Relaxed structures: Nb2Ni3Si

Films of Nb2Ni3Si with (10-10) faces were cut to different thicknesses. Each has the bulk's composition, and bare surfaces. Indices refer to the conventional cell of the ordered crystal (P63/mmc). The in-plane lattice was held at the bulk's, and all atoms relaxed.

The (10-10) surface of Nb2Ni3Si (P63/mmc), 4.2 Å film, relaxed in r2SCAN:
12
Lattice="4.8257 0 0 0 7.6409 0 0 0 15.8181" pbc="T T F"
Ni 2.413 1.91 6.588
Nb 0 0.384 6.714
Nb 0 3.437 6.714
Ni 1.173 5.731 7.185
Ni 3.652 5.731 7.185
Si 2.413 0 7.909
Si 2.413 3.82 7.909
Ni 1.173 1.91 8.633
Ni 3.652 1.91 8.633
Nb 0 4.204 9.104
Nb 0 7.257 9.104
Ni 2.413 5.731 9.23

The (10-10) surface of Nb2Ni3Si (P63/mmc), 4.2 Å film, relaxed in PBEsol:
12
Lattice="4.8092 0 0 0 7.5963 0 0 0 15.8181" pbc="T T F"
Ni 2.405 1.899 6.58
Nb 0 0.474 6.746
Nb 0 3.324 6.746
Ni 1.176 5.697 7.169
Ni 3.633 5.697 7.169
Si 2.405 0 7.909
Si 2.405 3.798 7.909
Ni 1.176 1.899 8.649
Ni 3.633 1.899 8.649
Nb 0 4.272 9.072
Nb 0 7.122 9.072
Ni 2.405 5.697 9.238

The (10-10) surface of Nb2Ni3Si (P63/mmc), 8.3 Å film, relaxed in r2SCAN:
24
Lattice="4.8257 0 0 0 7.6409 0 0 0 19.9827" pbc="T T F"
Nb 0 0.67 6.598
Ni 2.413 1.91 6.574
Nb 0 3.15 6.598
Ni 1.154 5.731 7.235
Ni 3.671 5.731 7.235
Si 2.413 3.836 7.864
Si 2.413 7.625 7.864
Ni 1.21 1.91 8.663
Ni 3.616 1.91 8.663
Nb 0 4.246 9.24
Nb 0 7.216 9.24
Ni 2.413 5.731 9.304
Nb 2.413 0.425 10.743
Ni 0 1.91 10.678
Nb 2.413 3.395 10.743
Ni 1.203 5.731 11.32
Ni 3.623 5.731 11.32
Si 0 0.016 12.118
Si 0 3.805 12.118
Ni 1.259 1.91 12.748
Ni 3.567 1.91 12.748
Nb 2.413 4.491 13.384
Ni 0 5.731 13.408
Nb 2.413 6.971 13.384

The (10-10) surface of Nb2Ni3Si (P63/mmc), 8.3 Å film, relaxed in PBEsol:
24
Lattice="4.8092 0 0 0 7.5963 0 0 0 19.9827" pbc="T T F"
Nb 0 0.655 6.628
Ni 2.405 1.899 6.571
Nb 0 3.143 6.628
Ni 1.151 5.697 7.231
Ni 3.658 5.697 7.231
Si 2.405 3.816 7.875
Si 2.405 7.579 7.875
Ni 1.204 1.899 8.662
Ni 3.605 1.899 8.662
Nb 0 4.227 9.246
Nb 0 7.167 9.246
Ni 2.405 5.697 9.309
Nb 2.405 0.429 10.736
Ni 0 1.899 10.674
Nb 2.405 3.369 10.736
Ni 1.201 5.697 11.32
Ni 3.608 5.697 11.32
Si 0 0.018 12.108
Si 0 3.78 12.108
Ni 1.253 1.899 12.752
Ni 3.556 1.899 12.752
Nb 2.405 4.454 13.355
Ni 0 5.697 13.412
Nb 2.405 6.941 13.355

The (10-10) surface of Nb2Ni3Si (P63/mmc), 12.5 Å film, relaxed in r2SCAN:
36
Lattice="4.8257 0 0 0 7.6409 0 0 0 24.1474" pbc="T T F"
Nb 0 0.671 6.586
Ni 2.413 1.91 6.571
Nb 0 3.149 6.586
Ni 1.155 5.731 7.239
Ni 3.671 5.731 7.239
Si 2.413 3.835 7.857
Si 2.413 7.626 7.857
Ni 1.203 1.91 8.653
Ni 3.622 1.91 8.653
Nb 0 4.262 9.232
Nb 0 7.2 9.232
Ni 2.413 5.731 9.311
Nb 2.413 0.436 10.686
Ni 0 1.91 10.682
Nb 2.413 3.384 10.686
Ni 1.217 5.731 11.354
Ni 3.609 5.731 11.354
Si 0 0 12.074
Si 0 3.82 12.074
Ni 1.217 1.91 12.794
Ni 3.609 1.91 12.794
Nb 2.413 4.257 13.461
Ni 0 5.731 13.466
Nb 2.413 7.205 13.461
Ni 2.413 1.91 14.836
Nb 0 0.441 14.915
Nb 0 3.379 14.915
Ni 1.203 5.731 15.494
Ni 3.622 5.731 15.494
Si 2.413 0.015 16.291
Si 2.413 3.806 16.291
Ni 1.155 1.91 16.909
Ni 3.671 1.91 16.909
Nb 0 4.492 17.562
Ni 2.413 5.731 17.577
Nb 0 6.97 17.562

The (10-10) surface of Nb2Ni3Si (P63/mmc), 12.5 Å film, relaxed in PBEsol:
36
Lattice="4.8092 0 0 0 7.5963 0 0 0 24.1474" pbc="T T F"
Nb 0 0.659 6.625
Ni 2.405 1.899 6.572
Nb 0 3.139 6.625
Ni 1.151 5.697 7.243
Ni 3.659 5.697 7.243
Si 2.405 3.815 7.875
Si 2.405 7.58 7.875
Ni 1.198 1.899 8.66
Ni 3.611 1.899 8.66
Nb 0 4.241 9.251
Ni 2.405 5.697 9.32
Nb 0 7.153 9.251
Nb 2.405 0.434 10.695
Ni 0 1.899 10.681
Nb 2.405 3.364 10.695
Ni 1.215 5.697 11.357
Ni 3.594 5.697 11.357
Si 0 0 12.074
Si 0 3.798 12.074
Ni 1.215 1.899 12.791
Ni 3.594 1.899 12.791
Nb 2.405 4.232 13.452
Ni 0 5.697 13.466
Nb 2.405 7.162 13.452
Ni 2.405 1.899 14.827
Nb 0 0.443 14.896
Nb 0 3.355 14.896
Ni 1.198 5.697 15.488
Ni 3.611 5.697 15.488
Si 2.405 0.016 16.273
Si 2.405 3.782 16.273
Ni 1.151 1.899 16.905
Ni 3.659 1.899 16.905
Nb 0 4.457 17.522
Nb 0 6.938 17.522
Ni 2.405 5.697 17.576
